Relaxed structures: NiSi2

The outermost plane of Si on both faces of a (111) film of NiSi2 was replaced by Cu, Mo or W. The film has 9 atoms in its cell. They relaxed, at the in-plane lattice that an earlier step gave it.

A (111) film of NiSi2, about 9 Å thick, with Mo for the outermost Si, spin-polarized, relaxed in PBEsol (VASP):
9
Lattice="3.8115 0 0 -1.9058 3.3009 0 0 0 20.5389" pbc="T T F"
Mo 0 0 6.289
Ni 1.906 1.1 7.238
Si 0 2.201 7.865
Si 1.906 1.1 9.516
Ni 0 2.201 10.269
Si 0 0 11.022
Si 0 2.201 12.674
Ni 0 0 13.3
Mo 1.906 1.1 14.249

A (111) film of NiSi2, about 9 Å thick, with W for the outermost Si, spin-polarized, relaxed in PBEsol (VASP) (doubtful):
9
Lattice="3.8115 0 0 -1.9058 3.3009 0 0 0 20.5389" pbc="T T F"
W 0 0 6.284
Ni 1.906 1.1 7.209
Si 0 2.201 7.879
Si 1.906 1.1 9.519
Ni 0 2.201 10.269
Si 0 0 11.02
Si 0 2.201 12.66
Ni 0 0 13.33
W 1.906 1.1 14.255
